Cubic TiMoHf2 from first principles

TiMoHf2 was built from TiMoMn2 (Fm-3m; itself made from TiWMn2 by substitution) by replacing Mn by Hf.

PBE: plane-wave DFT (our DFT code), gave the structure
PET-OMat-S: machine-learned potential, relaxed for itself
r2SCAN: meta-GGA DFT (VASP), at the PBE geometry

Computing times, on virtual CPUs of a shared Intel Xeon (Granite Rapids) server
Method | k-points | One run
PBE (our DFT code) | 10×10×10 | 1.7 min on 1 CPU
r2SCAN (VASP) | 10×10×10 | not given
PET-OMat-S | n/a | under 1 s on 1 CPU
One run is the wall time to compute the 4-atom cell from scratch, at fixed geometry with those k-points, plus any analysis of its bands, orbitals and charges, which differs between methods.

A machine-learned potential finds that this structure, once disturbed, distorts and gains at least 24 meV per atom. The density of states is a broadened average over interpolated bands, and can be 20% or more from the value at the Fermi level itself. Bulk TiMoHf2 was computed with parallel spins. At its relaxed geometry under PBE, the lower of two antiparallel starts ends about 45 meV per magnetic atom higher, and no other order was tried.

Property | PBE | PET-OMat-S | r2SCAN
Formation energy (eV/atom) | 0.048 | 0.055 | n/a
Spin moment per atom (μB) | 0.43 | n/a | 0.00
Volume per atom (Å³) | 19.16 | 18.98 | n/a
Bulk modulus (GPa) | 131 | 117 | n/a
Density of states at E_F (states/eV per atom) | 1.58 | n/a | 1.81
Shear modulus (GPa) | 37 | 22 | n/a

It has no band gap in PBE, and the states at the Fermi level are mainly Hf d, Ti d and Mo d. In VASP, PBE converged to another spin state. The hybrid HSEsol in our DFT code has no result, as its electronic state failed the program's own checks.

At 0 K, PBE finds no imaginary vibration at the zone centre, though PBE in the program VASP finds it unstable, with imaginary vibration at the zone centre (down to 62i cm⁻¹). In PBE it is unstable against its elements.

The crystal is cubic (Fm-3m). Its primitive cell in extended XYZ format, in Å:
4
Lattice="0 3.3712 3.3712 3.3712 0 3.3712 3.3712 3.3712 0" pbc="T T T"
Ti 3.371 3.371 3.371
Hf 1.686 1.686 1.686
Hf 5.057 5.057 5.057
Mo 0 0 0